Computed properties of AuBiP2O7 (C2)

AuBiP2O7 was modelled from AuSbP2O7 (C2; itself made from Mn2V2O7 by substitution) by replacing Sb by Bi.

How was it computed?
VASP relaxed the cell in PBEsol, with PBE PAW potentials (O, P, Au, Bi_d), a 520 eV cutoff, Gaussian smearing of 0.02 eV. That geometry also served for the hybrid PBE0@PBE (GPAW).

Computing times, on virtual CPUs of a shared server
Method | k-points | One run
PBEsol (VASP) | 5×5×6 | not given
r2SCAN (VASP) | 5×5×6 | not given
PBE0@PBE (GPAW) | 3×3×3 | 3.2 min on 4 CPUs
One run is the wall time to compute the 11-atom cell from scratch, at fixed geometry with those k-points, plus any analysis of its bands, orbitals and charges, which differs between methods.

An atom moved by 0.8 Å as the cell relaxed, so its bonds may not be those that it was built with. The cell's proportions changed by 23% as it relaxed. The PBE0@PBE k-mesh misses a band edge, which was reached by a step of 0.11 eV along the PBEsol bands. Spin-orbit coupling is left out of the properties listed below, though the crystal holds Bi. The formation energy's elemental references include orthorhombic P.

Where are the atoms?
The crystal is monoclinic (C2). Its primitive cell in POSCAR format:
AuBiP2O7
1.0
3.4661 -4.3139 0.0219
3.4661 4.3139 0.0219
-1.0801 0 5.1661
O P Bi Au
7 2 1 1
Direct
0.4339 0.5661 0.5
0.0902 0.4014 0.7315
0.5986 0.9098 0.2685
0.4592 0.1879 0.7242
0.8121 0.5408 0.2758
0.1446 0.1483 0.3126
0.8517 0.8554 0.6874
0.694 0.7177 0.4339
0.2823 0.306 0.5661
0.8201 0.1799 0
0.3131 0.6869 0

What does the calculation predict?
Property | PBEsol | PBE0@PBE
Band gap (eV) | 3.20 | 5.26
Formation energy (eV/atom) | −1.685 | n/a
Volume per atom (Å³) | 14.06 | n/a

In PBEsol the gap is nearly direct; the valence edge is mainly Au d and O p.

What is known of its stability?
At 0 K, the machine-learned potential MACE-MPA-0 finds no imaginary vibration in a supercell of 22 atoms.